Relaxed structures: CuInS2

In CuInS2, one In atom in 8 was replaced by Nb, Hf or Ta. All runs used one cell of 32 atoms, in which the atoms and the lattice relaxed.

Nb substituting for In in CuInS2 (I-42d), 1 in 8, spin-polarized, relaxed in r2SCAN (our DFT code):
{"group": "I-4", "cell": {"a": 7.792, "c": 22.232}, "sites": [["Cu", "4e", 0, 0, 0.2503], ["Cu", "4f", 0, 0.5, 0.5009], ["Cu", "8g", 0.2455, 0.2477, 0.8763], ["In", "2b", 0, 0, 0.5], ["In", "2c", 0, 0.5, 0.25], ["In", "2d", 0, 0.5, 0.75], ["In", "8g", 0.2479, 0.2505, 0.625], ["Nb", "2a", 0, 0, 0], ["S", "8g", 0.0125, 0.2588, 0.9395], ["S", "8g", 0.0131, 0.7646, 0.1875], ["S", "8g", 0.0145, 0.2643, 0.4375], ["S", "8g", 0.0175, 0.7636, 0.6871]]}

Nb substituting for In in CuInS2 (I-42d), 1 in 8, spin-polarized, relaxed in PBEsol (our DFT code):
{"group": "I-4", "cell": {"a": 7.733, "c": 22.058}, "sites": [["Cu", "4e", 0, 0, 0.2508], ["Cu", "4f", 0, 0.5, 0.5011], ["Cu", "8g", 0.2459, 0.2465, 0.8764], ["In", "2b", 0, 0, 0.5], ["In", "2c", 0, 0.5, 0.25], ["In", "2d", 0, 0.5, 0.75], ["In", "8g", 0.2478, 0.2509, 0.6249], ["Nb", "2a", 0, 0, 0], ["S", "8g", 0.0152, 0.7675, 0.1877], ["S", "8g", 0.0155, 0.2578, 0.9405], ["S", "8g", 0.0167, 0.2668, 0.4376], ["S", "8g", 0.021, 0.7654, 0.6868]]}

Nb substituting for In in CuInS2 (I-42d), 1 in 8, spin-polarized, relaxed in r2SCAN+D3(BJ)-ATM (our DFT code):
{"group": "I-4", "cell": {"a": 7.76, "c": 22.155}, "sites": [["Cu", "4e", 0, 0, 0.2503], ["Cu", "4f", 0, 0.5, 0.501], ["Cu", "8g", 0.2457, 0.2477, 0.8762], ["In", "2b", 0, 0, 0.5], ["In", "2c", 0, 0.5, 0.25], ["In", "2d", 0, 0.5, 0.75], ["In", "8g", 0.2478, 0.2506, 0.625], ["Nb", "2a", 0, 0, 0], ["S", "8g", 0.0128, 0.2591, 0.9395], ["S", "8g", 0.0133, 0.7648, 0.1874], ["S", "8g", 0.0147, 0.2646, 0.4375], ["S", "8g", 0.0179, 0.7639, 0.6872]]}

Hf substituting for In in CuInS2 (I-42d), 1 in 8, relaxed in r2SCAN (our DFT code):
{"group": "I-4", "cell": {"a": 7.808, "c": 22.392}, "sites": [["Cu", "4e", 0, 0, 0.2513], ["Cu", "4f", 0, 0.5, 0], ["Cu", "8g", 0.2452, 0.7512, 0.124], ["Hf", "2a", 0, 0, 0], ["In", "2b", 0, 0, 0.5], ["In", "2c", 0, 0.5, 0.25], ["In", "2d", 0, 0.5, 0.75], ["In", "8g", 0.246, 0.7521, 0.3731], ["S", "8g", 0.0115, 0.2572, 0.9393], ["S", "8g", 0.0145, 0.7659, 0.188], ["S", "8g", 0.0149, 0.2646, 0.438], ["S", "8g", 0.021, 0.7633, 0.6867]]}

Hf substituting for In in CuInS2 (I-42d), 1 in 8, relaxed in PBEsol (our DFT code):
{"group": "I-4", "cell": {"a": 7.753, "c": 22.182}, "sites": [["Cu", "4e", 0, 0, 0.2519], ["Cu", "4f", 0, 0.5, 0.5001], ["Cu", "8g", 0.2441, 0.7518, 0.1236], ["Hf", "2a", 0, 0, 0], ["In", "2b", 0, 0, 0.5], ["In", "2c", 0, 0.5, 0.25], ["In", "2d", 0, 0.5, 0.75], ["In", "8g", 0.2461, 0.7516, 0.3731], ["S", "8g", 0.0134, 0.2591, 0.9395], ["S", "8g", 0.0166, 0.7686, 0.1882], ["S", "8g", 0.0169, 0.2669, 0.438], ["S", "8g", 0.0235, 0.765, 0.6864]]}

Hf substituting for In in CuInS2 (I-42d), 1 in 8, relaxed in vdW-DF3-opt1 (Quantum ESPRESSO):
{"group": "I-4", "cell": {"a": 7.778, "c": 22.257}, "sites": [["Cu", "4e", 0, 0, 0.2519], ["Cu", "4f", 0, 0.5, 0.5], ["Cu", "8g", 0.244, 0.752, 0.1237], ["Hf", "2a", 0, 0, 0], ["In", "2b", 0, 0, 0.5], ["In", "2c", 0, 0.5, 0.25], ["In", "2d", 0, 0.5, 0.75], ["In", "8g", 0.2454, 0.7517, 0.3729], ["S", "8g", 0.0125, 0.2589, 0.9394], ["S", "8g", 0.0163, 0.7685, 0.1883], ["S", "8g", 0.0168, 0.2666, 0.438], ["S", "8g", 0.0235, 0.7646, 0.6864]]}

Hf substituting for In in CuInS2 (I-42d), 1 in 8, relaxed in r2SCAN+D3(BJ)-ATM (our DFT code):
{"group": "I-4", "cell": {"a": 7.775, "c": 22.311}, "sites": [["Cu", "4e", 0, 0, 0.2513], ["Cu", "4f", 0, 0.5, 0.5002], ["Cu", "8g", 0.2447, 0.7515, 0.1237], ["Hf", "2a", 0, 0, 0], ["In", "2b", 0, 0, 0.5], ["In", "2c", 0, 0.5, 0.25], ["In", "2d", 0, 0.5, 0.75], ["In", "8g", 0.2461, 0.7526, 0.373], ["S", "8g", 0.0114, 0.2577, 0.9392], ["S", "8g", 0.0145, 0.766, 0.188], ["S", "8g", 0.0148, 0.2649, 0.438], ["S", "8g", 0.022, 0.7635, 0.6868]]}

Ta substituting for In in CuInS2 (I-42d), 1 in 8, spin-polarized, relaxed in r2SCAN (our DFT code):
{"group": "I-4", "cell": {"a": 7.789, "c": 22.245}, "sites": [["Cu", "4e", 0, 0, 0.2508], ["Cu", "4f", 0, 0.5, 0.5007], ["Cu", "8g", 0.2462, 0.2465, 0.8763], ["In", "2b", 0, 0, 0.5], ["In", "2c", 0, 0.5, 0.25], ["In", "2d", 0, 0.5, 0.75], ["In", "8g", 0.2479, 0.2506, 0.6251], ["S", "8g", 0.0128, 0.2556, 0.9404], ["S", "8g", 0.0131, 0.7651, 0.1876], ["S", "8g", 0.0145, 0.2644, 0.4376], ["S", "8g", 0.0186, 0.7631, 0.6868], ["Ta", "2a", 0, 0, 0]]}

Ta substituting for In in CuInS2 (I-42d), 1 in 8, spin-polarized, relaxed in PBEsol (our DFT code):
{"group": "I-4", "cell": {"a": 7.726, "c": 22.118}, "sites": [["Cu", "4e", 0, 0, 0.2515], ["Cu", "4f", 0, 0.5, 0.5011], ["Cu", "8g", 0.2447, 0.7535, 0.1234], ["In", "2b", 0, 0, 0.5], ["In", "2c", 0, 0.5, 0.25], ["In", "2d", 0, 0.5, 0.75], ["In", "8g", 0.2477, 0.25, 0.6254], ["S", "8g", 0.0154, 0.7682, 0.188], ["S", "8g", 0.0156, 0.2546, 0.9411], ["S", "8g", 0.0166, 0.2672, 0.4378], ["S", "8g", 0.0228, 0.7648, 0.6865], ["Ta", "2a", 0, 0, 0]]}

Ta substituting for In in CuInS2 (I-42d), 1 in 8, spin-polarized, relaxed in r2SCAN+D3(BJ)-ATM (our DFT code):
{"group": "I-4", "cell": {"a": 7.758, "c": 22.165}, "sites": [["Cu", "4e", 0, 0, 0.2508], ["Cu", "4f", 0, 0.5, 0.5008], ["Cu", "8g", 0.2459, 0.2465, 0.8764], ["In", "2b", 0, 0, 0.5], ["In", "2c", 0, 0.5, 0.25], ["In", "2d", 0, 0.5, 0.75], ["In", "8g", 0.2478, 0.2505, 0.6251], ["S", "8g", 0.0129, 0.2562, 0.9404], ["S", "8g", 0.0133, 0.7654, 0.1876], ["S", "8g", 0.0147, 0.2647, 0.4376], ["S", "8g", 0.019, 0.7634, 0.6868], ["Ta", "2a", 0, 0, 0]]}
